Relaxed structures: AlN

One point defect at a time was put into strained AlN: N vacancy; Al vacancy; N interstitial. The perfect cell has 36 atoms. Its lattice was held, and the atoms relaxed.

AlN (P63mc), under -0.5% of biaxial strain in the (0001) plane, relaxed in PBEsol (VASP):
{"group": "P6_3mc", "cell": {"a": 3.098, "c": 4.998}, "sites": [["Al", "2b", "1/3", "2/3", 0.9998], ["N", "2b", "1/3", "2/3", 0.3803]]}

A neutral N vacancy in AlN (P63mc), under -0.5% of biaxial strain in the (0001) plane, 36-atom cell, spin-polarized, relaxed in PBEsol (VASP):
{"group": "R3m", "cell": {"a": 9.294, "c": 14.995}, "sites": [["Al", "3a", 0, 0, 0.2767], ["Al", "3a", 0, 0, 0.6102], ["Al", "3a", 0, 0, 0.9405], ["Al", "9b", 0.1075, 0.215, 0.1135], ["Al", "9b", 0.1097, 0.5549, 0.4434], ["Al", "9b", 0.1109, 0.2217, 0.4439], ["Al", "18c", 0.0015, 0.3343, 0.6113], ["N", "3a", 0, 0, 0.4043], ["N", "3a", 0, 0, 0.7374], ["N", "9b", 0.1089, 0.5544, 0.9071], ["N", "9b", 0.1098, 0.5549, 0.5696], ["N", "9b", 0.1107, 0.5554, 0.2374], ["N", "18c", 0.0007, 0.3308, 0.0712]]}

A neutral Al vacancy in AlN (P63mc), under -0.5% of biaxial strain in the (0001) plane, 36-atom cell, spin-polarized, relaxed in PBEsol (VASP):
{"group": "R3m", "cell": {"a": 9.294, "c": 14.995}, "sites": [["Al", "3a", 0, 0, 0.2758], ["Al", "3a", 0, 0, 0.6105], ["Al", "9b", 0.1075, 0.5537, 0.777], ["Al", "9b", 0.1102, 0.2204, 0.7775], ["Al", "9b", 0.1109, 0.2218, 0.4438], ["Al", "18c", 0.0014, 0.3315, 0.612], ["N", "3a", 0, 0, 0.0856], ["N", "3a", 0, 0, 0.4034], ["N", "3a", 0, 0, 0.7372], ["N", "9b", 0.0909, 0.5455, 0.568], ["N", "9b", 0.1091, 0.5546, 0.9046], ["N", "9b", 0.1104, 0.2209, 0.5706], ["N", "18c", 0.0013, 0.3339, 0.4043]]}

A neutral N interstitial in AlN (P63mc), under -0.5% of biaxial strain in the (0001) plane, 36-atom cell, spin-polarized, relaxed in PBEsol (VASP):
37
Lattice="4.6471 -2.683 4.9984 4.6471 2.683 -4.9984 0 5.366 4.9984" pbc="T T T"
N 6.146 1.738 -3.058
N 4.651 4.451 -3.044
N 3.094 1.551 -2.418
N 7.741 0.945 -0.711
N 6.188 3.539 -0.555
N 4.665 6.205 -0.632
N 1.487 0.82 -0.454
N 4.701 0.82 -0.454
N 3.094 3.595 -0.507
Al 3.094 1.757 -0.04
Al 4.647 4.452 0.035
Al 6.231 1.744 0.061
N 7.741 -0.438 1.392
N 4.688 -0.945 1.94
N 3.094 1.742 1.92
N 1.542 4.424 1.925
N 4.645 4.424 1.925
N 7.741 4.443 1.949
N 6.184 1.768 1.954
Al 1.543 0.858 2.527
Al 4.644 0.858 2.527
Al 3.094 3.53 2.527
Al 6.169 3.526 2.486
Al 7.741 0.948 2.602
Al 4.752 6.109 2.679
N 4.646 0.856 4.443
N 6.169 3.522 4.366
N 3.094 3.549 4.453
Al 7.741 4.471 4.652
Al 3.094 1.748 5.019
Al 6.187 1.769 5.034
Al 4.604 -0.939 5.059
Al 1.512 4.407 5.061
Al 4.675 4.407 5.061
Al 3.094 3.592 7.446
Al 4.666 0.843 7.485
Al 6.083 3.426 7.678
